Relaxed structures: W3Mo4

In W3Mo4, every Mo atom was replaced by Nb or Ta. Each began in the structure of W3Mo4, and the atoms and the lattice relaxed within its symmetry.

W3Nb4 (R3m), held on the lattice of W3Mo4, relaxed in PBEsol (VASP):
{"group": "R3m", "cell": {"a": 2.973, "c": 43.661}, "sites": [["Nb", "3a", 0, 0, 0.4297], ["Nb", "3a", 0, 0, 0.7143], ["Nb", "3a", 0, 0, 0.8572], ["Nb", "3a", 0, 0, 0.999], ["W", "3a", 0, 0, 0.1432], ["W", "3a", 0, 0, 0.2846], ["W", "3a", 0, 0, 0.572]]}
